Au2CuSbO4 (P1)

Au2CuSbO4 was built from Ag2CuAsO4 (P1) by replacing Ag by Au, then replacing As by Sb.

How was it computed?
VASP relaxed the cell in PBEsol, with PBE PAW potentials (O, Cu, Sb, Au), a 520 eV cutoff, Gaussian smearing of 0.1 eV.

Computing times, on virtual CPUs of a shared Intel Xeon server
Method | k-points | One run
PBEsol (VASP) | 8×9×9 | 3.5 min on 6 CPUs
r2SCAN (VASP) | 8×9×9 | 8.3 min on 16 CPUs
One run is the wall time to compute the 8-atom cell from scratch, at fixed geometry with those k-points, plus any analysis of its bands, orbitals and charges, which differs between methods.

The density of states is a broadened average over interpolated bands, and can be 20% or more from the value at the Fermi level itself.

Where are the atoms?
{"space_group": "P1 (No. 1)", "abc_angstrom": [4.495, 5.643, 5.664], "angles": [110.62, 104.74, 107.46], "sites": [["O", "1a", 0.0549, 0.5075, 0.8692], ["O", "1a", 0.6839, 0.5898, 0.2379], ["O", "1a", 0.3695, 0.8549, 0.5639], ["O", "1a", 0.8466, 0.1515, 0.3349], ["Cu", "1a", 0.9373, 0.564, 0.5557], ["Sb", "1a", 0.4237, 0.8204, 0.2227], ["Au", "1a", 0.0773, 0.0866, 0.0573], ["Au", "1a", 0.5403, 0.2415, 0.882]]}

What does the calculation predict?
Formation energy (eV/atom): PBEsol gives −0.456
Volume per atom (Å³): PBEsol gives 14.68
Density of states at E_F (states/eV per atom): PBEsol gives 0.30

It has no band gap in PBEsol, and the states at the Fermi level are mainly Cu d and O p. In Quantum ESPRESSO, PBEsol gives a formation energy of −0.407 eV/atom. Local-orbital PBEsol in the program SIESTA disagrees on the formation energy, giving −0.313 eV/atom. The machine-learned potential SevenNet-l3i5 has no result, as it relaxes the parent to another structure.